Relaxed structures: TaNbCo3Al3

In TaNbCo3Al3, one Co atom in 12 (next to 4 Al, 4 Co and 4 Ta) was replaced by Ni, Ru or Au. All runs used one cell of 32 atoms, in which the atoms and the lattice relaxed.

TaNbCo3Al3 (P4mm), spin-polarized, relaxed in r2SCAN:
{"group": "P4mm", "cell": {"a": 3.854, "c": 7.581}, "sites": [["Al", "1b", 0.5, 0.5, 0.0397], ["Al", "2c", 0, 0.5, 0.7364], ["Co", "1a", 0, 0, 0.4926], ["Co", "2c", 0, 0.5, 0.2574], ["Nb", "1a", 0, 0, 0.0209], ["Ta", "1b", 0.5, 0.5, 0.4593]]}

TaNbCo3Al3 (P4mm), spin-polarized, relaxed in PBEsol:
{"group": "P4mm", "cell": {"a": 3.833, "c": 7.411}, "sites": [["Al", "1b", 0.5, 0.5, 0.0356], ["Al", "2c", 0, 0.5, 0.7336], ["Co", "1a", 0, 0, 0.5137], ["Co", "2c", 0, 0.5, 0.2593], ["Nb", "1a", 0, 0, 0.0084], ["Ta", "1b", 0.5, 0.5, 0.4564]]}

TaNbCo3Al3 (P4mm), spin-polarized, relaxed in HSE06 (doubtful):
{"group": "P4mm", "cell": {"a": 3.921, "c": 7.675}, "sites": [["Al", "1b", 0.5, 0.5, 0.0408], ["Al", "2c", 0, 0.5, 0.7398], ["Co", "1a", 0, 0, 0.4806], ["Co", "2c", 0, 0.5, 0.2547], ["Nb", "1a", 0, 0, 0.024], ["Ta", "1b", 0.5, 0.5, 0.4655]]}

Ni substituting for Co (next to 4 Al, 4 Co and 4 Ta) in TaNbCo3Al3 (P4mm), 1 in 12, spin-polarized, relaxed in r2SCAN:
{"group": "I4mm", "cell": {"a": 7.718, "c": 15.117}, "sites": [["Al", "8c", 0.2495, 0.2495, 0.481], ["Al", "8d", 0, 0.2496, 0.6312], ["Al", "8d", 0, 0.251, 0.1325], ["Co", "2a", 0, 0, 0.7542], ["Co", "4b", 0, 0.5, 0.2536], ["Co", "8d", 0, 0.2491, 0.872], ["Co", "8d", 0, 0.2499, 0.3702], ["Nb", "2a", 0, 0, 0.49], ["Nb", "2a", 0, 0, 0.991], ["Nb", "4b", 0, 0.5, 0.4885], ["Ni", "2a", 0, 0, 0.2503], ["Ta", "8c", 0.2481, 0.2481, 0.7707]]}

Ni substituting for Co (next to 4 Al, 4 Co and 4 Ta) in TaNbCo3Al3 (P4mm), 1 in 12, spin-polarized, relaxed in PBEsol:
{"group": "I4mm", "cell": {"a": 7.612, "c": 15.094}, "sites": [["Al", "8c", 0.2495, 0.2495, 0.9815], ["Al", "8d", 0, 0.2452, 0.1332], ["Al", "8d", 0, 0.2469, 0.6324], ["Co", "2a", 0, 0, 0.751], ["Co", "4b", 0, 0.5, 0.2428], ["Co", "8d", 0, 0.2535, 0.87], ["Co", "8d", 0, 0.2578, 0.3707], ["Nb", "2a", 0, 0, 0.4883], ["Nb", "2a", 0, 0, 0.9908], ["Nb", "4b", 0, 0.5, 0.4964], ["Ni", "2a", 0, 0, 0.2566], ["Ta", "8c", 0.2488, 0.2488, 0.7709]]}

Ni substituting for Co (next to 4 Al, 4 Co and 4 Ta) in TaNbCo3Al3 (P4mm), 1 in 12, spin-polarized, relaxed in HSE06 (doubtful):
{"group": "I4mm", "cell": {"a": 7.908, "c": 14.973}, "sites": [["Al", "8c", 0.2498, 0.2498, 0.4817], ["Al", "8d", 0, 0.2443, 0.6266], ["Al", "8d", 0, 0.2585, 0.1366], ["Co", "2a", 0, 0, 0.7615], ["Co", "4b", 0, 0.5, 0.2559], ["Co", "8d", 0, 0.245, 0.8786], ["Co", "8d", 0, 0.2512, 0.3659], ["Nb", "2a", 0, 0, 0.4803], ["Nb", "2a", 0, 0, 0.9992], ["Nb", "4b", 0, 0.5, 0.4873], ["Ni", "2a", 0, 0, 0.2371], ["Ta", "8c", 0.2378, 0.2378, 0.7695]]}

Ru substituting for Co (next to 4 Al, 4 Co and 4 Ta) in TaNbCo3Al3 (P4mm), 1 in 12, spin-polarized, relaxed in r2SCAN:
{"group": "I4mm", "cell": {"a": 7.767, "c": 15.001}, "sites": [["Al", "8c", 0.2495, 0.2495, 0.481], ["Al", "8d", 0, 0.2459, 0.63], ["Al", "8d", 0, 0.2603, 0.1324], ["Co", "2a", 0, 0, 0.7549], ["Co", "4b", 0, 0.5, 0.2556], ["Co", "8d", 0, 0.2436, 0.8746], ["Co", "8d", 0, 0.2547, 0.369], ["Nb", "2a", 0, 0, 0.4848], ["Nb", "2a", 0, 0, 0.9987], ["Nb", "4b", 0, 0.5, 0.4892], ["Ru", "2a", 0, 0, 0.2408], ["Ta", "8c", 0.2432, 0.2432, 0.7708]]}

Ru substituting for Co (next to 4 Al, 4 Co and 4 Ta) in TaNbCo3Al3 (P4mm), 1 in 12, spin-polarized, relaxed in PBEsol:
{"group": "I4mm", "cell": {"a": 7.68, "c": 14.894}, "sites": [["Al", "8c", 0.25, 0.25, 0.9816], ["Al", "8d", 0, 0.247, 0.6326], ["Al", "8d", 0, 0.2545, 0.1322], ["Co", "2a", 0, 0, 0.7475], ["Co", "4b", 0, 0.5, 0.2437], ["Co", "8d", 0, 0.2501, 0.8711], ["Co", "8d", 0, 0.2557, 0.3703], ["Nb", "2a", 0, 0, 0.4914], ["Nb", "2a", 0, 0, 0.9989], ["Nb", "4b", 0, 0.5, 0.4965], ["Ru", "2a", 0, 0, 0.2436], ["Ta", "8c", 0.2471, 0.2471, 0.7718]]}

Au substituting for Co (next to 4 Al, 4 Co and 4 Ta) in TaNbCo3Al3 (P4mm), 1 in 12, spin-polarized, relaxed in r2SCAN:
{"group": "I4mm", "cell": {"a": 7.808, "c": 15.023}, "sites": [["Al", "8c", 0.2486, 0.2486, 0.4811], ["Al", "8d", 0, 0.244, 0.6276], ["Al", "8d", 0, 0.2644, 0.133], ["Au", "2a", 0, 0, 0.2474], ["Co", "2a", 0, 0, 0.753], ["Co", "4b", 0, 0.5, 0.2544], ["Co", "8d", 0, 0.2386, 0.877], ["Co", "8d", 0, 0.2617, 0.3683], ["Nb", "2a", 0, 0, 0.4817], ["Nb", "2a", 0, 0, 0.9998], ["Nb", "4b", 0, 0.5, 0.4863], ["Ta", "8c", 0.2354, 0.2354, 0.7721]]}

Au substituting for Co (next to 4 Al, 4 Co and 4 Ta) in TaNbCo3Al3 (P4mm), 1 in 12, spin-polarized, relaxed in PBEsol:
{"group": "I4mm", "cell": {"a": 7.708, "c": 15.005}, "sites": [["Al", "8c", 0.2496, 0.2496, 0.4803], ["Al", "8d", 0, 0.2434, 0.63], ["Al", "8d", 0, 0.2462, 0.1338], ["Au", "2a", 0, 0, 0.275], ["Co", "2a", 0, 0, 0.7516], ["Co", "4b", 0, 0.5, 0.2372], ["Co", "8d", 0, 0.2462, 0.8713], ["Co", "8d", 0, 0.2887, 0.3706], ["Nb", "2a", 0, 0, 0.4785], ["Nb", "2a", 0, 0, 0.9933], ["Nb", "4b", 0, 0.5, 0.4981], ["Ta", "8c", 0.2416, 0.2416, 0.7717]]}

Au substituting for Co (next to 4 Al, 4 Co and 4 Ta) in TaNbCo3Al3 (P4mm), 1 in 12, spin-polarized, relaxed in HSE06 (doubtful):
{"group": "I4mm", "cell": {"a": 7.945, "c": 15.044}, "sites": [["Al", "8c", 0.2496, 0.2496, 0.4814], ["Al", "8d", 0, 0.2425, 0.6262], ["Al", "8d", 0, 0.2689, 0.1335], ["Au", "2a", 0, 0, 0.2418], ["Co", "2a", 0, 0, 0.763], ["Co", "4b", 0, 0.5, 0.257], ["Co", "8d", 0, 0.2444, 0.8792], ["Co", "8d", 0, 0.2547, 0.3677], ["Nb", "2a", 0, 0, 0.4803], ["Nb", "2a", 0, 0, 0.9996], ["Nb", "4b", 0, 0.5, 0.4855], ["Ta", "8c", 0.2347, 0.2347, 0.7695]]}
